Relaxed structures: GaSe

A uniaxial stress strained GaSe along [110]. Positive strain is tensile. The atoms and the rest of the lattice relaxed, so that the only stress is the imposed one.

GaSe (I4/mcm), unstable to distortion according to a learned potential, relaxed in LDA (GPAW):
{"group": "I4/mcm", "cell": {"a": 7.455, "c": 6.139}, "sites": [["Ga", "4a", 0, 0, 0.25], ["Ga", "4b", 0, 0.5, 0.25], ["Se", "8h", 0.1779, 0.3221, 0]]}

GaSe (I4/mcm), -2.4% uniaxial strain along [110], relaxed in r2SCAN (VASP):
{"group": "Fmmm", "cell": {"a": 6.29, "b": 10.756, "c": 11.093}, "sites": [["Ga", "8f", 0.25, 0.25, 0.25], ["Ga", "8g", 0.2498, 0, 0.5], ["Se", "8h", 0, 0.1714, 0], ["Se", "8i", 0, 0, 0.3326]]}

GaSe (I4/mcm), -2.4% uniaxial strain along [110], relaxed in PBEsol (VASP):
{"group": "Fmmm", "cell": {"a": 6.218, "b": 10.46, "c": 10.761}, "sites": [["Ga", "8f", 0.25, 0.25, 0.25], ["Ga", "8g", 0.2496, 0, 0.5], ["Se", "8h", 0, 0.1783, 0], ["Se", "8i", 0, 0, 0.3254]]}

GaSe (I4/mcm), -2.4% uniaxial strain along [110], relaxed in LDA (GPAW):
{"group": "Fmmm", "cell": {"a": 6.168, "b": 10.289, "c": 10.601}, "sites": [["Ga", "8f", 0.25, 0.25, 0.25], ["Ga", "8g", 0.2495, 0, 0], ["Se", "8h", 0, 0.1808, 0.5], ["Se", "8i", 0, 0, 0.177]]}

GaSe (I4/mcm), -1.2% uniaxial strain along [110], relaxed in r2SCAN (VASP):
{"group": "Fmmm", "cell": {"a": 6.277, "b": 10.888, "c": 11.058}, "sites": [["Ga", "8f", 0.25, 0.25, 0.25], ["Ga", "8g", 0.25, 0, 0], ["Se", "8h", 0, 0.17, 0.5], ["Se", "8i", 0, 0, 0.1679]]}

GaSe (I4/mcm), -1.2% uniaxial strain along [110], relaxed in PBEsol (VASP):
{"group": "Fmmm", "cell": {"a": 6.204, "b": 10.588, "c": 10.733}, "sites": [["Ga", "8f", 0.25, 0.25, 0.25], ["Ga", "8g", 0.2498, 0, 0], ["Se", "8h", 0, 0.1768, 0.5], ["Se", "8i", 0, 0, 0.175]]}

GaSe (I4/mcm), -1.2% uniaxial strain along [110], relaxed in LDA (GPAW):
{"group": "Fmmm", "cell": {"a": 6.153, "b": 10.416, "c": 10.573}, "sites": [["Ga", "8f", 0.25, 0.25, 0.25], ["Ga", "8g", 0.2497, 0, 0.5], ["Se", "8h", 0, 0.1793, 0], ["Se", "8i", 0, 0, 0.3226]]}

GaSe (I4/mcm), +1.2% uniaxial strain along [110], relaxed in r2SCAN (VASP):
{"group": "Fmmm", "cell": {"a": 6.255, "b": 10.985, "c": 11.153}, "sites": [["Ga", "8f", 0.25, 0.25, 0.25], ["Ga", "8g", 0.2499, 0, 0.5], ["Se", "8h", 0, 0.1689, 0], ["Se", "8i", 0, 0, 0.3331]]}

GaSe (I4/mcm), +1.2% uniaxial strain along [110], relaxed in PBEsol (VASP):
{"group": "Fmmm", "cell": {"a": 6.182, "b": 10.697, "c": 10.846}, "sites": [["Ga", "8f", 0.25, 0.25, 0.25], ["Ga", "8g", 0.2499, 0, 0.5], ["Se", "8h", 0, 0.1754, 0], ["Se", "8i", 0, 0, 0.3265]]}

GaSe (I4/mcm), +1.2% uniaxial strain along [110], relaxed in LDA (GPAW):
{"group": "Fmmm", "cell": {"a": 6.126, "b": 10.515, "c": 10.669}, "sites": [["Ga", "8f", 0.25, 0.25, 0.25], ["Ga", "8g", 0.2498, 0, 0.5], ["Se", "8h", 0, 0.1783, 0], ["Se", "8i", 0, 0, 0.3237]]}

GaSe (I4/mcm), +2.4% uniaxial strain along [110], relaxed in r2SCAN (VASP):
{"group": "Fmmm", "cell": {"a": 6.246, "b": 10.952, "c": 11.285}, "sites": [["Ga", "8f", 0.25, 0.25, 0.25], ["Ga", "8g", 0.2499, 0, 0], ["Se", "8h", 0, 0.1694, 0.5], ["Se", "8i", 0, 0, 0.1654]]}

GaSe (I4/mcm), +2.4% uniaxial strain along [110], relaxed in PBEsol (VASP):
{"group": "Fmmm", "cell": {"a": 6.171, "b": 10.668, "c": 10.974}, "sites": [["Ga", "8f", 0.25, 0.25, 0.25], ["Ga", "8g", 0.2497, 0, 0], ["Se", "8h", 0, 0.1759, 0.5], ["Se", "8i", 0, 0, 0.172]]}

GaSe (I4/mcm), +2.4% uniaxial strain along [110], relaxed in LDA (GPAW):
{"group": "Fmmm", "cell": {"a": 6.115, "b": 10.488, "c": 10.795}, "sites": [["Ga", "8f", 0.25, 0.25, 0.25], ["Ga", "8g", 0.2496, 0, 0.5], ["Se", "8h", 0, 0.1786, 0], ["Se", "8i", 0, 0, 0.3252]]}

GaSe (I4/mcm), +2.4% uniaxial strain along [110], other dimensions held, relaxed in r2SCAN (VASP):
{"group": "Fmmm", "cell": {"a": 6.266, "b": 11.021, "c": 11.285}, "sites": [["Ga", "8f", 0.25, 0.25, 0.25], ["Ga", "8g", 0.2498, 0, 0], ["Se", "8h", 0, 0.1683, 0.5], ["Se", "8i", 0, 0, 0.1652]]}

GaSe (I4/mcm), +2.4% uniaxial strain along [110], other dimensions held, relaxed in PBEsol (VASP):
{"group": "Fmmm", "cell": {"a": 6.193, "b": 10.717, "c": 10.974}, "sites": [["Ga", "8f", 0.25, 0.25, 0.25], ["Ga", "8g", 0.2498, 0, 0.5], ["Se", "8h", 0, 0.175, 0], ["Se", "8i", 0, 0, 0.3283]]}

GaSe (I4/mcm), +2.4% uniaxial strain along [110], other dimensions held, relaxed in LDA (GPAW):
{"group": "Fmmm", "cell": {"a": 6.139, "b": 10.542, "c": 10.795}, "sites": [["Ga", "8f", 0.25, 0.25, 0.25], ["Ga", "8g", 0.2497, 0, 0.5], ["Se", "8h", 0, 0.1777, 0], ["Se", "8i", 0, 0, 0.3255]]}
